Relaxed structures: SrRuO3

One point defect at a time was put into SrRuO3: Sr vacancy (5-fold site); Sr vacancy (10-fold site). The perfect cell has 40 atoms. Its lattice was held, and the atoms relaxed.

SrRuO3 (C2221), relaxed in r2SCAN:
{"group": "C222_1", "cell": {"a": 5.589, "b": 9.606, "c": 9.354}, "sites": [["O", "4a", 0.0752, 0.5, 0.5], ["O", "4b", 0, 0.1692, 0.25], ["O", "8c", 0.1741, 0.2484, 0.973], ["O", "8c", 0.2378, 0.4114, 0.2232], ["Ru", "8c", 0.0357, 0.3316, 0.381], ["Sr", "4a", 0.0305, 0, 0.5], ["Sr", "4b", 0, 0.3439, 0.75]]}

SrRuO3 (C2221), relaxed in PBEsol:
{"group": "C222_1", "cell": {"a": 5.553, "b": 9.527, "c": 9.339}, "sites": [["O", "4a", 0.0815, 0.5, 0.5], ["O", "4b", 0, 0.1689, 0.25], ["O", "8c", 0.1677, 0.248, 0.9712], ["O", "8c", 0.237, 0.4113, 0.2215], ["Ru", "8c", 0.039, 0.3314, 0.3819], ["Sr", "4a", 0.0336, 0, 0.5], ["Sr", "4b", 0, 0.3453, 0.75]]}

A neutral Sr vacancy (5-fold site) in SrRuO3 (C2221), 40-atom cell, relaxed in r2SCAN:
{"group": "C2", "cell": {"a": 21.03, "b": 5.589, "c": 9.606, "beta": 117.18}, "sites": [["O", "2a", 0, 0.7026, 0], ["O", "2b", 0, 0.1965, 0.5], ["O", "4c", 0.0091, 0.4438, 0.7577], ["O", "4c", 0.0098, 0.9299, 0.2728], ["O", "4c", 0.1139, 0.4925, 0.5218], ["O", "4c", 0.1153, 0.9807, 0.0222], ["O", "4c", 0.1241, 0.7356, 0.7966], ["O", "4c", 0.1287, 0.2377, 0.3023], ["O", "4c", 0.1368, 0.017, 0.5511], ["O", "4c", 0.1374, 0.515, 0.0536], ["O", "4c", 0.2354, 0.5709, 0.4807], ["O", "4c", 0.2369, 0.0591, 0.982], ["O", "4c", 0.2499, 0.8257, 0.2483], ["Ru", "4c", 0.0575, 0.7155, 0.8932], ["Ru", "4c", 0.0594, 0.2219, 0.3882], ["Ru", "4c", 0.191, 0.7781, 0.0226], ["Ru", "4c", 0.1914, 0.2844, 0.5249], ["Sr", "2b", 0, 0.7217, 0.5], ["Sr", "4c", 0.1196, 0.7541, 0.2732], ["Sr", "4c", 0.1201, 0.2401, 0.7866], ["Sr", "4c", 0.2487, 0.2796, 0.2509]]}

A neutral Sr vacancy (5-fold site) in SrRuO3 (C2221), 40-atom cell, relaxed in PBEsol:
{"group": "C2", "cell": {"a": 20.967, "b": 5.553, "c": 9.527, "beta": 117.03}, "sites": [["O", "2a", 0, 0.8037, 0], ["O", "2b", 0, 0.3147, 0.5], ["O", "4c", 0.0103, 0.0618, 0.2637], ["O", "4c", 0.0112, 0.5763, 0.7488], ["O", "4c", 0.113, 0.0095, 0.7038], ["O", "4c", 0.1142, 0.5196, 0.2074], ["O", "4c", 0.124, 0.7633, 0.4526], ["O", "4c", 0.1285, 0.2599, 0.9554], ["O", "4c", 0.1378, 0.9852, 0.2225], ["O", "4c", 0.1381, 0.4837, 0.7246], ["O", "4c", 0.2343, 0.9218, 0.9881], ["O", "4c", 0.236, 0.435, 0.4905], ["O", "4c", 0.2496, 0.669, 0.2512], ["Ru", "4c", 0.057, 0.7877, 0.222], ["Ru", "4c", 0.0592, 0.2821, 0.7302], ["Ru", "4c", 0.1911, 0.7187, 0.3599], ["Ru", "4c", 0.1918, 0.2122, 0.8584], ["Sr", "2b", 0, 0.7827, 0.5], ["Sr", "4c", 0.1199, 0.7445, 0.9682], ["Sr", "4c", 0.1204, 0.2602, 0.4562], ["Sr", "4c", 0.2482, 0.2172, 0.2463]]}

A neutral Sr vacancy (10-fold site) in SrRuO3 (C2221), 40-atom cell, relaxed in r2SCAN:
{"group": "C2", "cell": {"a": 19.525, "b": 9.606, "c": 5.589, "beta": 106.63}, "sites": [["O", "2a", 0, 0.5505, 0], ["O", "2b", 0, 0.045, 0.5], ["O", "4c", 0.011, 0.275, 0.7551], ["O", "4c", 0.0139, 0.7944, 0.239], ["O", "4c", 0.1127, 0.6247, 0.7984], ["O", "4c", 0.1137, 0.1255, 0.2944], ["O", "4c", 0.1268, 0.875, 0.0524], ["O", "4c", 0.1273, 0.3689, 0.5617], ["O", "4c", 0.1377, 0.6252, 0.3142], ["O", "4c", 0.1378, 0.1239, 0.82], ["O", "4c", 0.2357, 0.4645, 0.9757], ["O", "4c", 0.2394, 0.9649, 0.4736], ["O", "4c", 0.2464, 0.7039, 0.7473], ["Ru", "4c", 0.0653, 0.7073, 0.0249], ["Ru", "4c", 0.0661, 0.2067, 0.5343], ["Ru", "4c", 0.1806, 0.5425, 0.6507], ["Ru", "4c", 0.1863, 0.0442, 0.1511], ["Sr", "2a", 0, 0.0342, 0], ["Sr", "4c", 0.1124, 0.3838, 0.0855], ["Sr", "4c", 0.1237, 0.8717, 0.59], ["Sr", "4c", 0.2496, 0.2182, 0.7494]]}

A neutral Sr vacancy (10-fold site) in SrRuO3 (C2221), 40-atom cell, relaxed in PBEsol:
{"group": "C2", "cell": {"a": 19.485, "b": 9.527, "c": 5.553, "beta": 106.56}, "sites": [["O", "2a", 0, 0.1997, 0], ["O", "2b", 0, 0.7063, 0.5], ["O", "4c", 0.0119, 0.4756, 0.2684], ["O", "4c", 0.0149, 0.9554, 0.7899], ["O", "4c", 0.1114, 0.1258, 0.4322], ["O", "4c", 0.1127, 0.6248, 0.9381], ["O", "4c", 0.1269, 0.8749, 0.2075], ["O", "4c", 0.1273, 0.3814, 0.7001], ["O", "4c", 0.1384, 0.1247, 0.9678], ["O", "4c", 0.1389, 0.6266, 0.4634], ["O", "4c", 0.2348, 0.2855, 0.496], ["O", "4c", 0.2387, 0.7847, 0.0042], ["O", "4c", 0.2462, 0.0458, 0.7448], ["Ru", "4c", 0.0655, 0.0425, 0.1098], ["Ru", "4c", 0.0664, 0.5442, 0.6015], ["Ru", "4c", 0.1801, 0.2075, 0.7136], ["Ru", "4c", 0.186, 0.7055, 0.2242], ["Sr", "2a", 0, 0.7169, 0], ["Sr", "4c", 0.1118, 0.3654, 0.1419], ["Sr", "4c", 0.1242, 0.878, 0.661], ["Sr", "4c", 0.2496, 0.5302, 0.7502]]}
